Relaxed structures: Mg2HfZr3In6

Hydrostatic pressure was applied to Mg2HfZr3In6. The atoms and the lattice relaxed at each pressure.

Mg2HfZr3In6 (I4mm), relaxed in r2SCAN+SOC (our DFT code):
{"group": "I4mm", "cell": {"a": 4.454, "c": 26.567}, "sites": [["Hf", "2a", 0, 0, 0.8318], ["In", "4b", 0, 0.5, 0.0839], ["In", "4b", 0, 0.5, 0.2504], ["In", "4b", 0, 0.5, 0.4156], ["Mg", "2a", 0, 0, 0.4999], ["Mg", "2a", 0, 0, 0], ["Zr", "2a", 0, 0, 0.1684], ["Zr", "2a", 0, 0, 0.3319], ["Zr", "2a", 0, 0, 0.6681]]}

Mg2HfZr3In6 (I4mm), relaxed in TM (VASP):
{"group": "I4mm", "cell": {"a": 4.424, "c": 26.361}, "sites": [["Hf", "2a", 0, 0, 0.832], ["In", "4b", 0, 0.5, 0.0838], ["In", "4b", 0, 0.5, 0.2504], ["In", "4b", 0, 0.5, 0.4157], ["Mg", "2a", 0, 0, 0.5], ["Mg", "2a", 0, 0, 0.9999], ["Zr", "2a", 0, 0, 0.1683], ["Zr", "2a", 0, 0, 0.332], ["Zr", "2a", 0, 0, 0.668]]}

Mg2HfZr3In6 (I4mm), relaxed in HSE06 (our DFT code):
{"group": "I4mm", "cell": {"a": 4.456, "c": 26.629}, "sites": [["Hf", "2a", 0, 0, 0.8316], ["In", "4b", 0, 0.5, 0.0846], ["In", "4b", 0, 0.5, 0.2501], ["In", "4b", 0, 0.5, 0.4152], ["Mg", "2a", 0, 0, 0.0001], ["Mg", "2a", 0, 0, 0.5002], ["Zr", "2a", 0, 0, 0.1686], ["Zr", "2a", 0, 0, 0.3315], ["Zr", "2a", 0, 0, 0.6683]]}

Mg2HfZr3In6 (I4mm), at 1.5 GPa, relaxed in r2SCAN (our DFT code):
{"group": "I4mm", "cell": {"a": 4.43, "c": 26.403}, "sites": [["Hf", "2a", 0, 0, 0.8321], ["In", "4b", 0, 0.5, 0.0835], ["In", "4b", 0, 0.5, 0.2504], ["In", "4b", 0, 0.5, 0.4161], ["Mg", "2a", 0, 0, 0.5], ["Mg", "2a", 0, 0, 0], ["Zr", "2a", 0, 0, 0.1681], ["Zr", "2a", 0, 0, 0.3322], ["Zr", "2a", 0, 0, 0.6678]]}

Mg2HfZr3In6 (I4mm), at 1.5 GPa, relaxed in PBEsol (our DFT code):
{"group": "I4mm", "cell": {"a": 4.392, "c": 26.19}, "sites": [["Hf", "2a", 0, 0, 0.8318], ["In", "4b", 0, 0.5, 0.084], ["In", "4b", 0, 0.5, 0.2502], ["In", "4b", 0, 0.5, 0.4157], ["Mg", "2a", 0, 0, 0.5], ["Mg", "2a", 0, 0, 0.9999], ["Zr", "2a", 0, 0, 0.1684], ["Zr", "2a", 0, 0, 0.3319], ["Zr", "2a", 0, 0, 0.6681]]}

Mg2HfZr3In6 (I4mm), at 1.5 GPa, relaxed in r2SCAN+SOC (our DFT code):
{"group": "I4mm", "cell": {"a": 4.429, "c": 26.391}, "sites": [["Hf", "2a", 0, 0, 0.8321], ["In", "4b", 0, 0.5, 0.0834], ["In", "4b", 0, 0.5, 0.2504], ["In", "4b", 0, 0.5, 0.4161], ["Mg", "2a", 0, 0, 0.4999], ["Mg", "2a", 0, 0, 0.9999], ["Zr", "2a", 0, 0, 0.1681], ["Zr", "2a", 0, 0, 0.3322], ["Zr", "2a", 0, 0, 0.6678]]}

Mg2HfZr3In6 (I4mm), at 1.5 GPa, relaxed in TM (VASP):
{"group": "I4mm", "cell": {"a": 4.4, "c": 26.196}, "sites": [["Hf", "2a", 0, 0, 0.8323], ["In", "4b", 0, 0.5, 0.0833], ["In", "4b", 0, 0.5, 0.2505], ["In", "4b", 0, 0.5, 0.4161], ["Mg", "2a", 0, 0, 0.4999], ["Mg", "2a", 0, 0, 0.9999], ["Zr", "2a", 0, 0, 0.168], ["Zr", "2a", 0, 0, 0.3324], ["Zr", "2a", 0, 0, 0.6677]]}

Mg2HfZr3In6 (I4mm), at 1.5 GPa, relaxed in HSE06 (our DFT code):
{"group": "I4mm", "cell": {"a": 4.43, "c": 26.446}, "sites": [["Hf", "2a", 0, 0, 0.8319], ["In", "4b", 0, 0.5, 0.0841], ["In", "4b", 0, 0.5, 0.2501], ["In", "4b", 0, 0.5, 0.4157], ["Mg", "2a", 0, 0, 0.0001], ["Mg", "2a", 0, 0, 0.5001], ["Zr", "2a", 0, 0, 0.1683], ["Zr", "2a", 0, 0, 0.3318], ["Zr", "2a", 0, 0, 0.668]]}

Mg2HfZr3In6 (I4mm), at 3 GPa, relaxed in r2SCAN (our DFT code):
{"group": "I4mm", "cell": {"a": 4.406, "c": 26.241}, "sites": [["Hf", "2a", 0, 0, 0.8324], ["In", "4b", 0, 0.5, 0.083], ["In", "4b", 0, 0.5, 0.2504], ["In", "4b", 0, 0.5, 0.4165], ["Mg", "2a", 0, 0, 0.4999], ["Mg", "2a", 0, 0, 0], ["Zr", "2a", 0, 0, 0.1679], ["Zr", "2a", 0, 0, 0.3324], ["Zr", "2a", 0, 0, 0.6676]]}

Mg2HfZr3In6 (I4mm), at 3 GPa, relaxed in PBEsol (our DFT code):
{"group": "I4mm", "cell": {"a": 4.368, "c": 26.031}, "sites": [["Hf", "2a", 0, 0, 0.8321], ["In", "4b", 0, 0.5, 0.0835], ["In", "4b", 0, 0.5, 0.2502], ["In", "4b", 0, 0.5, 0.4162], ["Mg", "2a", 0, 0, 0.5], ["Mg", "2a", 0, 0, 0.9999], ["Zr", "2a", 0, 0, 0.1681], ["Zr", "2a", 0, 0, 0.3322], ["Zr", "2a", 0, 0, 0.6678]]}

Mg2HfZr3In6 (I4mm), at 3 GPa, relaxed in r2SCAN+SOC (our DFT code):
{"group": "I4mm", "cell": {"a": 4.405, "c": 26.23}, "sites": [["Hf", "2a", 0, 0, 0.8324], ["In", "4b", 0, 0.5, 0.083], ["In", "4b", 0, 0.5, 0.2504], ["In", "4b", 0, 0.5, 0.4165], ["Mg", "2a", 0, 0, 0.4999], ["Mg", "2a", 0, 0, 0.9999], ["Zr", "2a", 0, 0, 0.1679], ["Zr", "2a", 0, 0, 0.3324], ["Zr", "2a", 0, 0, 0.6676]]}

Mg2HfZr3In6 (I4mm), at 3 GPa, relaxed in TM (VASP):
{"group": "I4mm", "cell": {"a": 4.378, "c": 26.039}, "sites": [["Hf", "2a", 0, 0, 0.8325], ["In", "4b", 0, 0.5, 0.083], ["In", "4b", 0, 0.5, 0.2504], ["In", "4b", 0, 0.5, 0.4166], ["Mg", "2a", 0, 0, 0.5], ["Mg", "2a", 0, 0, 0.9999], ["Zr", "2a", 0, 0, 0.1677], ["Zr", "2a", 0, 0, 0.3326], ["Zr", "2a", 0, 0, 0.6675]]}

Mg2HfZr3In6 (I4mm), at 3 GPa, relaxed in HSE06 (our DFT code):
{"group": "I4mm", "cell": {"a": 4.406, "c": 26.28}, "sites": [["Hf", "2a", 0, 0, 0.8321], ["In", "4b", 0, 0.5, 0.0836], ["In", "4b", 0, 0.5, 0.2501], ["In", "4b", 0, 0.5, 0.4161], ["Mg", "2a", 0, 0, 0.0001], ["Mg", "2a", 0, 0, 0.5001], ["Zr", "2a", 0, 0, 0.168], ["Zr", "2a", 0, 0, 0.3321], ["Zr", "2a", 0, 0, 0.6678]]}

Mg2HfZr3In6 (I4mm), at 4.5 GPa, relaxed in r2SCAN (our DFT code):
{"group": "I4mm", "cell": {"a": 4.384, "c": 26.095}, "sites": [["Hf", "2a", 0, 0, 0.8326], ["In", "4b", 0, 0.5, 0.0827], ["In", "4b", 0, 0.5, 0.2504], ["In", "4b", 0, 0.5, 0.4169], ["Mg", "2a", 0, 0, 0.4999], ["Mg", "2a", 0, 0, 0], ["Zr", "2a", 0, 0, 0.1676], ["Zr", "2a", 0, 0, 0.3327], ["Zr", "2a", 0, 0, 0.6673]]}

Mg2HfZr3In6 (I4mm), at 4.5 GPa, relaxed in PBEsol (our DFT code):
{"group": "I4mm", "cell": {"a": 4.347, "c": 25.888}, "sites": [["Hf", "2a", 0, 0, 0.8323], ["In", "4b", 0, 0.5, 0.0831], ["In", "4b", 0, 0.5, 0.2502], ["In", "4b", 0, 0.5, 0.4166], ["Mg", "2a", 0, 0, 0.5], ["Mg", "2a", 0, 0, 0.9999], ["Zr", "2a", 0, 0, 0.1679], ["Zr", "2a", 0, 0, 0.3324], ["Zr", "2a", 0, 0, 0.6676]]}

Mg2HfZr3In6 (I4mm), at 4.5 GPa, relaxed in r2SCAN+SOC (our DFT code):
{"group": "I4mm", "cell": {"a": 4.383, "c": 26.081}, "sites": [["Hf", "2a", 0, 0, 0.8326], ["In", "4b", 0, 0.5, 0.0826], ["In", "4b", 0, 0.5, 0.2504], ["In", "4b", 0, 0.5, 0.4169], ["Mg", "2a", 0, 0, 0.4999], ["Mg", "2a", 0, 0, 0.9999], ["Zr", "2a", 0, 0, 0.1676], ["Zr", "2a", 0, 0, 0.3327], ["Zr", "2a", 0, 0, 0.6673]]}

Mg2HfZr3In6 (I4mm), at 4.5 GPa, relaxed in TM (VASP):
{"group": "I4mm", "cell": {"a": 4.358, "c": 25.893}, "sites": [["Hf", "2a", 0, 0, 0.8327], ["In", "4b", 0, 0.5, 0.0826], ["In", "4b", 0, 0.5, 0.2504], ["In", "4b", 0, 0.5, 0.4169], ["Mg", "2a", 0, 0, 0.5], ["Mg", "2a", 0, 0, 0.9999], ["Zr", "2a", 0, 0, 0.1675], ["Zr", "2a", 0, 0, 0.3328], ["Zr", "2a", 0, 0, 0.6673]]}

Mg2HfZr3In6 (I4mm), at 4.5 GPa, relaxed in HSE06 (our DFT code):
{"group": "I4mm", "cell": {"a": 4.384, "c": 26.127}, "sites": [["Hf", "2a", 0, 0, 0.8324], ["In", "4b", 0, 0.5, 0.0832], ["In", "4b", 0, 0.5, 0.2501], ["In", "4b", 0, 0.5, 0.4165], ["Mg", "2a", 0, 0, 0.0001], ["Mg", "2a", 0, 0, 0.5001], ["Zr", "2a", 0, 0, 0.1678], ["Zr", "2a", 0, 0, 0.3323], ["Zr", "2a", 0, 0, 0.6675]]}
